Relaxed structures: MgZr3N

In MgZr3N, every Mg atom was replaced by Cu, Zn or Cd. Each began in the structure of MgZr3N, and the atoms and the lattice relaxed within its symmetry.

MgZr3N (Pmmm), relaxed in GAM (VASP):
{"group": "Pmmm", "cell": {"a": 3.339, "b": 4.434, "c": 6.469}, "sites": [["Mg", "1a", 0, 0, 0], ["N", "1g", 0, 0.5, 0.5], ["Zr", "1c", 0, 0, 0.5], ["Zr", "2t", 0.5, 0.5, 0.2621]]}

MgZr3N (Pmmm), relaxed in r2SCAN+rVV10 (our DFT code):
{"group": "Pmmm", "cell": {"a": 3.32, "b": 4.418, "c": 6.47}, "sites": [["Mg", "1a", 0, 0, 0], ["N", "1g", 0, 0.5, 0.5], ["Zr", "1c", 0, 0, 0.5], ["Zr", "2t", 0.5, 0.5, 0.2656]]}

CuZr3N (Pmmm), unstable to distortion according to a learned potential, relaxed in PBEsol (our DFT code):
{"group": "Pmmm", "cell": {"a": 3.194, "b": 4.302, "c": 6.086}, "sites": [["Cu", "1a", 0, 0, 0], ["N", "1g", 0, 0.5, 0.5], ["Zr", "1c", 0, 0, 0.5], ["Zr", "2t", 0.5, 0.5, 0.2452]]}

CuZr3N (Pmmm), unstable to distortion according to a learned potential, relaxed in GAM (VASP):
{"group": "Pmmm", "cell": {"a": 3.256, "b": 4.358, "c": 6.237}, "sites": [["Cu", "1a", 0, 0, 0], ["N", "1g", 0, 0.5, 0.5], ["Zr", "1c", 0, 0, 0.5], ["Zr", "2t", 0.5, 0.5, 0.2472]]}

CuZr3N (Pmmm), unstable to distortion according to a learned potential, relaxed in r2SCAN+rVV10 (our DFT code):
{"group": "Pmmm", "cell": {"a": 3.224, "b": 4.317, "c": 6.121}, "sites": [["Cu", "1a", 0, 0, 0], ["N", "1g", 0, 0.5, 0.5], ["Zr", "1c", 0, 0, 0.5], ["Zr", "2t", 0.5, 0.5, 0.2444]]}

CuZr3N (Pmmm), unstable to distortion according to a learned potential, relaxed in HSE06 (our DFT code):
{"group": "Pmmm", "cell": {"a": 3.248, "b": 4.338, "c": 6.148}, "sites": [["Cu", "1a", 0, 0, 0], ["N", "1g", 0, 0.5, 0.5], ["Zr", "1c", 0, 0, 0.5], ["Zr", "2t", 0.5, 0.5, 0.2511]]}

ZnZr3N (Pmmm), relaxed in PBEsol (our DFT code):
{"group": "Pmmm", "cell": {"a": 3.236, "b": 4.317, "c": 6.156}, "sites": [["N", "1g", 0, 0.5, 0.5], ["Zn", "1a", 0, 0, 0], ["Zr", "1c", 0, 0, 0.5], ["Zr", "2t", 0.5, 0.5, 0.2508]]}

ZnZr3N (Pmmm), relaxed in GAM (VASP):
{"group": "Pmmm", "cell": {"a": 3.295, "b": 4.362, "c": 6.293}, "sites": [["N", "1g", 0, 0.5, 0.5], ["Zn", "1a", 0, 0, 0], ["Zr", "1c", 0, 0, 0.5], ["Zr", "2t", 0.5, 0.5, 0.251]]}

ZnZr3N (Pmmm), relaxed in r2SCAN+rVV10 (our DFT code):
{"group": "Pmmm", "cell": {"a": 3.272, "b": 4.329, "c": 6.19}, "sites": [["N", "1g", 0, 0.5, 0.5], ["Zn", "1a", 0, 0, 0], ["Zr", "1c", 0, 0, 0.5], ["Zr", "2t", 0.5, 0.5, 0.2503]]}

ZnZr3N (Pmmm), relaxed in HSE06 (our DFT code):
{"group": "Pmmm", "cell": {"a": 3.285, "b": 4.337, "c": 6.214}, "sites": [["N", "1g", 0, 0.5, 0.5], ["Zn", "1a", 0, 0, 0], ["Zr", "1c", 0, 0, 0.5], ["Zr", "2t", 0.5, 0.5, 0.2549]]}

CdZr3N (Pmmm), relaxed in PBEsol (our DFT code):
{"group": "Pmmm", "cell": {"a": 3.274, "b": 4.374, "c": 6.308}, "sites": [["Cd", "1a", 0, 0, 0], ["N", "1g", 0, 0.5, 0.5], ["Zr", "1c", 0, 0, 0.5], ["Zr", "2t", 0.5, 0.5, 0.2597]]}

CdZr3N (Pmmm), relaxed in GAM (VASP):
{"group": "Pmmm", "cell": {"a": 3.342, "b": 4.432, "c": 6.452}, "sites": [["Cd", "1a", 0, 0, 0], ["N", "1g", 0, 0.5, 0.5], ["Zr", "1c", 0, 0, 0.5], ["Zr", "2t", 0.5, 0.5, 0.2613]]}

CdZr3N (Pmmm), relaxed in r2SCAN+rVV10 (our DFT code):
{"group": "Pmmm", "cell": {"a": 3.311, "b": 4.392, "c": 6.344}, "sites": [["Cd", "1a", 0, 0, 0], ["N", "1g", 0, 0.5, 0.5], ["Zr", "1c", 0, 0, 0.5], ["Zr", "2t", 0.5, 0.5, 0.2597]]}

CdZr3N (Pmmm), relaxed in HSE06 (our DFT code):
{"group": "Pmmm", "cell": {"a": 3.316, "b": 4.389, "c": 6.377}, "sites": [["Cd", "1a", 0, 0, 0], ["N", "1g", 0, 0.5, 0.5], ["Zr", "1c", 0, 0, 0.5], ["Zr", "2t", 0.5, 0.5, 0.2634]]}

CdZr3N (Pmmm), held on the lattice of MgZr3N, relaxed in r2SCAN (our DFT code):
{"group": "Pmmm", "cell": {"a": 3.33, "b": 4.426, "c": 6.49}, "sites": [["Cd", "1a", 0, 0, 0], ["N", "1g", 0, 0.5, 0.5], ["Zr", "1c", 0, 0, 0.5], ["Zr", "2t", 0.5, 0.5, 0.2639]]}

CdZr3N (Pmmm), held on the lattice of MgZr3N, relaxed in PBEsol (our DFT code):
{"group": "Pmmm", "cell": {"a": 3.29, "b": 4.401, "c": 6.425}, "sites": [["Cd", "1a", 0, 0, 0], ["N", "1g", 0, 0.5, 0.5], ["Zr", "1c", 0, 0, 0.5], ["Zr", "2t", 0.5, 0.5, 0.2629]]}

CdZr3N (Pmmm), held on the lattice of MgZr3N, relaxed in GAM (VASP):
{"group": "Pmmm", "cell": {"a": 3.339, "b": 4.434, "c": 6.469}, "sites": [["Cd", "1a", 0, 0, 0], ["N", "1g", 0, 0.5, 0.5], ["Zr", "1c", 0, 0, 0.5], ["Zr", "2t", 0.5, 0.5, 0.2615]]}

CdZr3N (Pmmm), held on the lattice of MgZr3N, relaxed in r2SCAN+rVV10 (our DFT code):
{"group": "Pmmm", "cell": {"a": 3.32, "b": 4.418, "c": 6.47}, "sites": [["Cd", "1a", 0, 0, 0], ["N", "1g", 0, 0.5, 0.5], ["Zr", "1c", 0, 0, 0.5], ["Zr", "2t", 0.5, 0.5, 0.2627]]}

CdZr3N (Pmmm), held on the lattice of MgZr3N, relaxed in HSE06 (our DFT code):
{"group": "Pmmm", "cell": {"a": 3.326, "b": 4.411, "c": 6.481}, "sites": [["Cd", "1a", 0, 0, 0], ["N", "1g", 0, 0.5, 0.5], ["Zr", "1c", 0, 0, 0.5], ["Zr", "2t", 0.5, 0.5, 0.2663]]}
